Relaxed structures: In4GaP4Sb

In In4GaP4Sb, one P atom in 12 (site 2 of 4) was replaced by O or Se. All runs used one cell of 30 atoms, in which the atoms and the lattice relaxed.

In4GaP4Sb (Cm), relaxed in r2SCAN (our DFT code):
{"group": "Cm", "cell": {"a": 7.271, "b": 4.201, "c": 17.441, "beta": 97.98}, "sites": [["Ga", "2a", 0.4003, 0, 0.201], ["In", "2a", 0.0048, 0, 0.0142], ["In", "2a", 0.1065, 0.5, 0.8183], ["In", "2a", 0.1943, 0, 0.5835], ["In", "2a", 0.2955, 0.5, 0.3863], ["P", "2a", 0.0541, 0, 0.1625], ["P", "2a", 0.1549, 0.5, 0.9649], ["P", "2a", 0.3446, 0.5, 0.5347], ["P", "2a", 0.4461, 0, 0.338], ["Sb", "2a", 0.2489, 0, 0.7466]]}

In4GaP4Sb (Cm), relaxed in PBEsol (our DFT code):
{"group": "Cm", "cell": {"a": 7.237, "b": 4.179, "c": 17.371, "beta": 97.99}, "sites": [["Ga", "2a", 0.4002, 0, 0.2007], ["In", "2a", 0.0049, 0, 0.0147], ["In", "2a", 0.1066, 0.5, 0.8193], ["In", "2a", 0.1939, 0, 0.5827], ["In", "2a", 0.2955, 0.5, 0.3858], ["P", "2a", 0.0543, 0, 0.163], ["P", "2a", 0.1552, 0.5, 0.9655], ["P", "2a", 0.3444, 0.5, 0.5343], ["P", "2a", 0.4462, 0, 0.338], ["Sb", "2a", 0.2488, 0, 0.7461]]}

In4GaP4Sb (Cm), relaxed in r2SCAN+D3(BJ) (our DFT code):
{"group": "Cm", "cell": {"a": 7.227, "b": 4.185, "c": 17.359, "beta": 97.92}, "sites": [["Ga", "2a", 0.4002, 0, 0.2009], ["In", "2a", 0.0048, 0, 0.0144], ["In", "2a", 0.1072, 0.5, 0.8185], ["In", "2a", 0.1943, 0, 0.5834], ["In", "2a", 0.2957, 0.5, 0.3862], ["P", "2a", 0.0541, 0, 0.1627], ["P", "2a", 0.1548, 0.5, 0.9651], ["P", "2a", 0.3444, 0.5, 0.5346], ["P", "2a", 0.446, 0, 0.3379], ["Sb", "2a", 0.2487, 0, 0.7463]]}

O substituting for P (site 2 of 4) in In4GaP4Sb (Cm), 1 in 12, relaxed in r2SCAN (our DFT code):
30
Lattice="6.2511 -3.6091 -0.0013 6.2511 3.609 -0.0006 -2.0862 1.2045 17.1307" pbc="T T T"
In 4.173 0.028 0.312
In 8.35 -0.009 0.315
In 6.229 3.59 0.312
P 4.169 0.027 2.875
P 8.355 -0.012 2.879
P 6.229 3.594 2.875
Ga 2.086 -1.2 3.498
Ga 6.25 -1.206 3.497
Ga 4.168 2.405 3.653
O 4.171 2.404 5.647
P 2.093 -1.194 5.833
P 6.248 -1.216 5.832
In 10.416 0.975 6.485
In 2.28 1.32 6.486
In 6.061 1.313 6.479
P 2.115 1.23 9.069
P 6.208 1.228 9.064
P 10.411 1.162 9.067
In 0.016 0.015 9.925
In 4.162 -0.021 9.925
In 8.307 0.016 9.934
Sb 0.014 0.009 12.757
Sb 4.167 -0.016 12.756
Sb 8.319 0.009 12.769
In 4.173 2.403 14.014
In 2.083 -1.197 14.056
In 6.245 -1.205 14.055
P 2.08 -1.184 16.582
P 6.233 -1.209 16.581
P 4.179 2.399 16.554

O substituting for P (site 2 of 4) in In4GaP4Sb (Cm), 1 in 12, relaxed in PBEsol (our DFT code):
30
Lattice="6.2207 -3.5915 0.004 6.2194 3.5893 0.002 -2.0652 1.1924 17.0493" pbc="T T T"
In 4.155 0.031 0.315
In 8.308 -0.01 0.319
In 6.196 3.566 0.315
P 4.153 0.024 2.867
P 8.316 -0.014 2.873
P 6.201 3.572 2.867
Ga 2.079 -1.196 3.477
Ga 6.222 -1.203 3.479
Ga 4.148 2.392 3.636
O 4.146 2.393 5.638
P 2.084 -1.191 5.81
P 6.22 -1.21 5.812
In 10.363 0.971 6.463
In 2.265 1.311 6.459
In 6.031 1.305 6.452
P 10.364 1.15 9.029
P 2.111 1.221 9.025
P 6.184 1.217 9.023
In 0.023 0.013 9.875
In 4.147 -0.027 9.877
In 8.268 0.013 9.895
Sb 0.031 0.005 12.689
Sb 4.158 -0.03 12.691
Sb 8.285 0.003 12.713
In 4.164 2.382 13.942
In 2.084 -1.195 14
In 6.224 -1.208 14.002
P 2.083 -1.183 16.512
P 6.212 -1.213 16.514
P 4.172 2.378 16.471

O substituting for P (site 2 of 4) in In4GaP4Sb (Cm), 1 in 12, relaxed in BEEF-vdW (VASP):
30
Lattice="6.3464 -3.6641 0.0051 6.3434 3.6588 0.0026 -2.1049 1.2152 17.4071" pbc="T T T"
In 4.238 0.026 0.318
In 8.476 -0.013 0.322
In 6.323 3.638 0.318
P 4.234 0.019 2.915
P 8.477 -0.013 2.921
P 6.327 3.645 2.915
Ga 2.117 -1.219 3.551
Ga 6.344 -1.226 3.554
Ga 4.229 2.439 3.698
O 4.226 2.441 5.737
P 2.125 -1.216 5.918
P 6.346 -1.234 5.921
In 10.572 1.005 6.606
In 2.296 1.327 6.601
In 6.163 1.323 6.599
P 2.154 1.241 9.218
P 6.311 1.237 9.219
P 10.575 1.171 9.223
In 0.021 0.01 10.087
In 4.232 -0.025 10.089
In 8.441 0.007 10.103
Sb 0.032 0.001 12.971
Sb 4.245 -0.03 12.974
Sb 8.459 -0.003 12.991
In 4.249 2.428 14.249
In 2.129 -1.223 14.297
In 6.354 -1.234 14.3
P 4.256 2.423 16.826
P 2.129 -1.212 16.859
P 6.344 -1.239 16.862

O substituting for P (site 2 of 4) in In4GaP4Sb (Cm), 1 in 12, relaxed in r2SCAN+D3(BJ) (our DFT code):
30
Lattice="6.2189 -3.5905 -0.0022 6.2187 3.5902 -0.0011 -2.0774 1.1994 17.0517" pbc="T T T"
In 4.151 0.028 0.313
In 8.306 -0.008 0.316
In 6.197 3.571 0.313
P 4.147 0.028 2.864
P 8.312 -0.012 2.869
P 6.195 3.575 2.864
Ga 2.075 -1.193 3.482
Ga 6.217 -1.2 3.481
Ga 4.147 2.393 3.629
O 4.152 2.39 5.621
P 2.082 -1.187 5.81
P 6.215 -1.21 5.809
In 6.027 1.307 6.446
In 10.362 0.964 6.452
In 2.273 1.316 6.454
P 2.103 1.224 9.024
P 6.175 1.222 9.019
P 10.356 1.156 9.022
In 0.016 0.017 9.878
In 4.139 -0.022 9.877
In 8.262 0.017 9.885
Sb 0.012 0.01 12.692
Sb 4.143 -0.016 12.691
Sb 8.274 0.01 12.704
In 4.149 2.392 13.949
In 2.07 -1.19 13.993
In 6.211 -1.198 13.992
P 2.067 -1.177 16.507
P 6.198 -1.202 16.506
P 4.155 2.388 16.477

Se substituting for P (site 2 of 4) in In4GaP4Sb (Cm), 1 in 12, relaxed in r2SCAN (our DFT code):
30
Lattice="6.3777 -3.6822 0.0063 6.3587 3.6493 0.0032 -2.1128 1.2198 17.2664" pbc="T T T"
In 0.003 0.001 0.22
In 4.246 -0.014 0.224
In 8.489 -0.021 0.227
P 0.006 0 2.794
P 4.249 -0.016 2.797
P 8.489 -0.021 2.801
Ga 4.237 2.434 3.285
Ga 2.125 -1.226 3.392
Ga 6.37 -1.238 3.395
P 2.132 -1.229 5.796
P 6.376 -1.243 5.799
Se 4.245 2.429 5.862
In 4.251 -2.309 6.748
In 1.993 1.144 6.745
In 6.492 1.132 6.749
P 2.127 1.217 9.279
P 6.364 1.206 9.283
P 10.613 1.187 9.286
In 0.003 0.005 10.111
In 4.243 -0.016 10.115
In 8.482 -0.017 10.118
Sb 0.021 -0.012 12.92
Sb 4.266 -0.023 12.923
Sb 8.512 -0.034 12.927
In 2.14 -1.236 14.125
In 6.386 -1.247 14.128
In 4.254 2.424 14.124
P 6.392 -1.249 16.669
P 4.257 2.422 16.665
P 8.504 2.41 16.669

Se substituting for P (site 2 of 4) in In4GaP4Sb (Cm), 1 in 12, relaxed in PBEsol (our DFT code):
30
Lattice="6.346 -3.6639 0.007 6.3244 3.6265 0.0035 -2.1008 1.2129 17.1822" pbc="T T T"
In 0.002 0.001 0.221
In 4.224 -0.014 0.224
In 8.446 -0.024 0.229
P 0.008 0 2.784
P 4.228 -0.019 2.788
P 8.445 -0.024 2.792
Ga 4.214 2.419 3.272
Ga 2.114 -1.22 3.373
Ga 6.337 -1.233 3.376
P 2.123 -1.223 5.765
P 6.344 -1.239 5.769
Se 4.223 2.414 5.832
In 4.228 -2.299 6.714
In 1.982 1.139 6.711
In 6.456 1.125 6.714
P 2.117 1.211 9.236
P 6.329 1.198 9.24
P 10.558 1.176 9.243
In 0.004 0.006 10.057
In 4.22 -0.019 10.061
In 8.436 -0.019 10.065
Sb 0.024 -0.014 12.853
Sb 4.248 -0.027 12.856
Sb 8.471 -0.039 12.86
In 2.132 -1.231 14.061
In 6.355 -1.244 14.064
In 4.234 2.407 14.06
P 2.137 -1.234 16.589
P 6.361 -1.246 16.592
P 4.237 2.406 16.587

Se substituting for P (site 2 of 4) in In4GaP4Sb (Cm), 1 in 12, relaxed in BEEF-vdW (VASP):
30
Lattice="6.4637 -3.7318 0.0098 6.4473 3.7035 0.0049 -2.1345 1.2323 17.5627" pbc="T T T"
In 0.002 0.003 0.22
In 4.302 -0.013 0.225
In 8.604 -0.017 0.23
P 0.009 0 2.83
P 4.308 -0.017 2.835
P 8.607 -0.019 2.84
Ga 4.301 2.467 3.35
Ga 6.459 -1.254 3.463
Ga 2.156 -1.245 3.458
P 6.466 -1.259 5.901
P 2.163 -1.248 5.897
Se 4.307 2.464 5.966
In 4.311 -2.332 6.875
In 6.59 1.146 6.874
In 2.015 1.155 6.87
P 2.159 1.232 9.439
P 6.457 1.222 9.444
P 10.763 1.208 9.448
In 0.007 0.003 10.282
In 4.305 -0.017 10.286
In 8.603 -0.016 10.292
Sb 4.331 -0.023 13.15
Sb 8.636 -0.035 13.155
Sb 6.473 3.687 13.15
In 2.176 -1.256 14.374
In 6.479 -1.266 14.379
In 4.319 2.457 14.378
P 6.484 -1.266 16.956
P 8.626 2.444 16.956
P 4.321 2.456 16.953

Se substituting for P (site 2 of 4) in In4GaP4Sb (Cm), 1 in 12, relaxed in r2SCAN+D3(BJ) (our DFT code):
30
Lattice="6.3538 -3.6683 0.001 6.3259 3.6202 0.0005 -2.1155 1.2214 17.1703" pbc="T T T"
In 0.003 0.001 0.225
In 4.227 -0.019 0.225
In 8.452 -0.032 0.227
P 0.005 0 2.787
P 4.229 -0.02 2.787
P 8.449 -0.03 2.789
Ga 4.212 2.417 3.264
Ga 2.113 -1.219 3.369
Ga 6.339 -1.236 3.37
P 2.123 -1.222 5.759
P 6.346 -1.243 5.76
Se 4.222 2.411 5.826
In 4.229 -2.299 6.699
In 1.979 1.139 6.699
In 6.458 1.12 6.699
P 2.112 1.211 9.222
P 6.329 1.195 9.223
P 10.559 1.169 9.223
In -0.003 0.01 10.049
In 4.217 -0.018 10.049
In 8.437 -0.023 10.051
Sb 4.24 -0.022 12.843
Sb 8.467 -0.04 12.844
Sb 6.338 3.611 12.843
In 2.123 -1.225 14.045
In 6.349 -1.243 14.046
In 4.222 2.411 14.049
P 6.356 -1.244 16.575
P 4.227 2.408 16.576
P 8.454 2.39 16.575

Se substituting for P (site 2 of 4) in In4GaP4Sb (Cm), 1 in 12, relaxed in HSE06 (our DFT code):
30
Lattice="6.3581 -3.6709 0.0002 6.3585 3.6716 0.0001 -2.1187 1.2232 17.2455" pbc="T T T"
In 0.003 0.002 0.218
In 4.239 -0.003 0.218
In 8.475 0.002 0.219
P 0.006 0.002 2.788
P 4.24 -0.006 2.788
P 8.474 0.003 2.788
Ga 4.24 2.447 3.268
Ga 2.12 -1.224 3.381
Ga 6.359 -1.224 3.381
P 2.119 -1.224 5.796
P 6.358 -1.223 5.797
Se 4.239 2.448 5.857
In 4.239 -2.303 6.736
In 1.995 1.152 6.736
In 6.483 1.152 6.736
P 2.123 1.226 9.271
P 6.354 1.227 9.271
P 10.597 1.22 9.271
In 0.005 0.003 10.099
In 4.239 -0.006 10.099
In 8.472 0.004 10.099
Sb 0.001 -0.001 12.906
Sb 4.24 0 12.906
Sb 8.479 0 12.906
In 2.12 -1.224 14.1
In 6.359 -1.224 14.1
In 4.24 2.447 14.1
P 6.361 -1.223 16.639
P 4.238 2.448 16.639
P 8.479 2.446 16.639
